Relaxed structures: SrMg8Ir4

One point defect at a time was put into SrMg8Ir4: Ir vacancy; B interstitial. The perfect cell has 52 atoms. Its lattice was held, and the atoms relaxed.

SrMg8Ir4 (I4/mmm), relaxed in r2SCAN:
{"group": "I4/mmm", "cell": {"a": 9.204, "c": 5.722}, "sites": [["Ir", "8f", 0.25, 0.25, 0.25], ["Mg", "8i", 0, 0.3307, 0], ["Mg", "8j", 0, 0.2283, 0.5], ["Sr", "2a", 0, 0, 0]]}

SrMg8Ir4 (I4/mmm), relaxed in PBEsol:
{"group": "I4/mmm", "cell": {"a": 9.208, "c": 5.663}, "sites": [["Ir", "8f", 0.25, 0.25, 0.25], ["Mg", "8i", 0, 0.3307, 0], ["Mg", "8j", 0, 0.2273, 0.5], ["Sr", "2a", 0, 0, 0]]}

A neutral Ir vacancy in SrMg8Ir4 (I4/mmm), 52-atom cell, relaxed in r2SCAN (doubtful: the cell's symmetry or starting geometry may have kept it from a lower structure):
{"group": "C2/m", "cell": {"a": 17.332, "b": 13.016, "c": 11.445, "beta": 131.33}, "sites": [["Ir", "2b", 0, 0.5, 0], ["Ir", "2c", 0, 0, 0.5], ["Ir", "2d", 0, 0.5, 0.5], ["Ir", "4e", 0.25, 0.25, 0], ["Ir", "4f", 0.25, 0.25, 0.5], ["Ir", "4i", 0.0005, 0.5, 0.2518], ["Ir", "4i", 0.0011, 0, 0.2566], ["Ir", "8j", 0.2465, 0.2456, 0.2443], ["Mg", "8j", 0.083, 0.3337, 0.7075], ["Mg", "8j", 0.0842, 0.3331, 0.2091], ["Mg", "8j", 0.0857, 0.1661, 0.9506], ["Mg", "8j", 0.0863, 0.1678, 0.463], ["Mg", "8j", 0.1343, 0.3858, 0.0102], ["Mg", "8j", 0.1344, 0.1139, 0.2636], ["Mg", "8j", 0.1375, 0.3864, 0.5134], ["Mg", "8j", 0.138, 0.1144, 0.7599], ["Sr", "4i", 0.245, 0.5, 0.8735], ["Sr", "4i", 0.2477, 0.5, 0.3748]]}

A neutral Ir vacancy in SrMg8Ir4 (I4/mmm), 52-atom cell, relaxed in PBEsol (doubtful: the cell's symmetry or starting geometry may have kept it from a lower structure):
{"group": "C2/m", "cell": {"a": 17.259, "b": 13.023, "c": 11.327, "beta": 131.02}, "sites": [["Ir", "2b", 0, 0.5, 0], ["Ir", "2c", 0, 0, 0.5], ["Ir", "2d", 0, 0.5, 0.5], ["Ir", "4e", 0.25, 0.25, 0], ["Ir", "4f", 0.25, 0.25, 0.5], ["Ir", "4i", 0.0005, 0.5, 0.2513], ["Ir", "4i", 0.0015, 0, 0.2583], ["Ir", "8j", 0.2469, 0.2457, 0.2452], ["Mg", "8j", 0.0828, 0.3333, 0.7075], ["Mg", "8j", 0.084, 0.3328, 0.2089], ["Mg", "8j", 0.0858, 0.1648, 0.9518], ["Mg", "8j", 0.0865, 0.1675, 0.4629], ["Mg", "8j", 0.1344, 0.1128, 0.2626], ["Mg", "8j", 0.1348, 0.3859, 0.0108], ["Mg", "8j", 0.1377, 0.3869, 0.5134], ["Mg", "8j", 0.1387, 0.1138, 0.7606], ["Sr", "4i", 0.2433, 0.5, 0.872], ["Sr", "4i", 0.2474, 0.5, 0.3748]]}

A neutral B interstitial in SrMg8Ir4 (I4/mmm), 52-atom cell, relaxed in r2SCAN:
53
Lattice="0 9.2036 5.7224 0 -9.2036 5.7224 9.2036 0 -5.7224" pbc="T T T"
Mg 9.168 -2.115 -2.89
Mg 7.088 -0.036 -2.89
Ir 6.863 2.302 -1.504
Ir 6.91 -2.294 -1.336
Mg 9.084 -6.085 0.013
Mg 3.119 -0.119 0.013
Mg 6.193 0.026 0.013
Mg 4.63 2.454 0.012
Mg 9.125 3.04 -0.005
Mg 6.69 4.54 0.048
Mg 6.663 -4.613 0.062
Mg 4.59 -2.54 0.062
B 7.522 7.522 0.352
Ir 2.271 2.271 1.341
Ir 6.861 -6.876 1.543
Ir 2.327 -2.343 1.543
Ir 6.904 -2.3 1.484
Ir 6.875 2.28 1.528
Ir 6.628 6.628 1.747
Mg 4.512 -7.642 2.855
Mg 1.562 -4.692 2.855
Sr 4.593 -4.61 2.919
Mg 7.657 -4.594 2.896
Mg 9.191 -2.098 2.857
Mg 4.609 -1.547 2.896
Mg 2.069 0.019 2.859
Mg 7.106 -0.013 2.857
Mg 4.509 1.542 2.878
Mg 0.019 2.069 2.859
Mg 1.542 4.509 2.878
Sr 4.564 4.564 2.887
Mg 7.684 4.535 2.989
Mg 4.535 7.684 2.989
Ir 2.302 -2.34 4.219
Ir 6.867 2.328 4.205
Ir 2.328 6.867 4.205
Ir 6.885 -2.319 4.326
Ir 2.27 -6.933 4.389
Ir 2.261 2.261 4.384
Sr 0.189 -9.015 5.655
Mg 2.454 -4.574 5.734
Mg 0.026 -3.011 5.736
Mg 3.04 -0.079 5.717
Sr 0.009 0.009 5.707
Mg 6.161 0.199 5.676
Mg 4.615 2.525 5.74
Mg 2.525 4.615 5.74
Mg 0.199 6.161 5.676
Mg 4.54 -2.513 5.77
Ir 2.264 2.264 7.059
Ir 2.28 -2.328 7.25
Mg 2.079 0.036 8.567
Mg 0.036 2.079 8.567

A neutral B interstitial in SrMg8Ir4 (I4/mmm), 52-atom cell, relaxed in PBEsol:
53
Lattice="0 9.2084 5.6634 0 -9.2084 5.6634 9.2084 0 -5.6634" pbc="T T T"
Mg 9.168 -2.107 -2.871
Mg 7.102 -0.04 -2.871
Ir 6.868 2.299 -1.478
Ir 6.913 -2.295 -1.314
Mg 9.105 -6.086 0.013
Mg 3.122 -0.104 0.013
Mg 6.197 0.023 0.014
Mg 4.623 2.468 0.011
Mg 9.137 3.043 -0.006
Mg 6.684 4.547 0.043
Mg 6.661 -4.615 0.061
Mg 4.594 -2.548 0.061
B 7.55 7.55 0.377
Ir 2.271 2.271 1.345
Ir 6.865 -6.881 1.511
Ir 2.328 -2.344 1.511
Ir 6.906 -2.303 1.477
Ir 6.879 2.279 1.498
Ir 6.623 6.623 1.739
Mg 4.525 -7.65 2.825
Mg 1.559 -4.684 2.825
Mg 9.198 -2.088 2.834
Mg 2.064 0.009 2.828
Mg 7.12 -0.011 2.834
Mg 4.525 1.542 2.848
Mg 0.009 2.064 2.828
Mg 1.542 4.525 2.848
Sr 4.593 -4.616 2.881
Mg 7.655 -4.6 2.868
Mg 4.609 -1.553 2.868
Sr 4.57 4.57 2.858
Mg 7.687 4.529 2.953
Mg 4.529 7.687 2.953
Ir 2.299 -2.341 4.185
Ir 6.873 2.327 4.178
Ir 2.327 6.873 4.178
Ir 2.271 -6.937 4.329
Ir 6.895 -2.313 4.291
Ir 2.262 2.262 4.321
Sr 0.193 -9.015 5.59
Sr 0.01 0.01 5.647
Mg 6.156 0.183 5.618
Mg 0.183 6.156 5.618
Mg 2.468 -4.586 5.675
Mg 0.023 -3.012 5.677
Mg 4.547 -2.524 5.706
Mg 3.043 -0.072 5.657
Mg 4.609 2.529 5.677
Mg 2.529 4.609 5.677
Ir 2.265 2.265 6.997
Ir 2.279 -2.329 7.162
Mg 2.076 0.028 8.479
Mg 0.028 2.076 8.479
